In9GaSnPb (Pmm2)

This crystal was derived from In9GaSn2 (Pmmm) by replacing 50% of the Sn by Pb in an ordered pattern.

Structure relaxed by PBEsol in the program VASP.

Computing times, on virtual CPUs of a shared Intel Xeon server
Method | k-points | One run
PBEsol (VASP) | 7×6×2 | not given
r2SCAN (GPAW) | 7×6×2 | 6.2 min on 8 CPUs
mBEEF (VASP) | 7×6×2 | not given
One run is the wall time to compute the 12-atom cell from scratch, at fixed geometry with those k-points, plus any analysis of its bands, orbitals and charges, which differs between methods.

The density of states is a broadened average over interpolated bands, and can be 20% or more from the value at the Fermi level itself. A review of the runs doubts the density of states from PBEsol (VASP), r2SCAN (GPAW) and mBEEF (VASP), as the k-mesh, or the interpolation on it, may be too coarse.

The crystal is orthorhombic (Pmm2). Its primitive cell in extended XYZ format, in Å:
12
Lattice="4.7836 0 0 0 5.0414 0 0 0 12.7148" pbc="T T T"
Ga 0 2.521 6.369
In 0 0 12.661
In 2.392 0 6.393
In 2.392 2.521 12.642
In 0 0 4.382
In 0 0 8.396
In 2.392 0 2.148
In 2.392 0 10.535
In 2.392 2.521 4.445
In 2.392 2.521 8.338
Pb 0 2.521 2.207
Sn 0 2.521 10.487

The machine-learned potential PET-OMAD-S relaxes the crystal into a higher symmetry, or very nearly so.

Method | Formation energy (eV/atom) | Volume per atom (Å³) | Density of states within 0.4 eV of E_F (states/eV per atom)
PBEsol | 0.008 | 25.55 | 0.41

It has no band gap in PBEsol, and the states at the Fermi level are mainly In p and In s. With 9×8×3 k-points in place of 7×6×2, PBEsol gives a density of states within 0.4 eV of E_F of 0.47 states/eV per atom.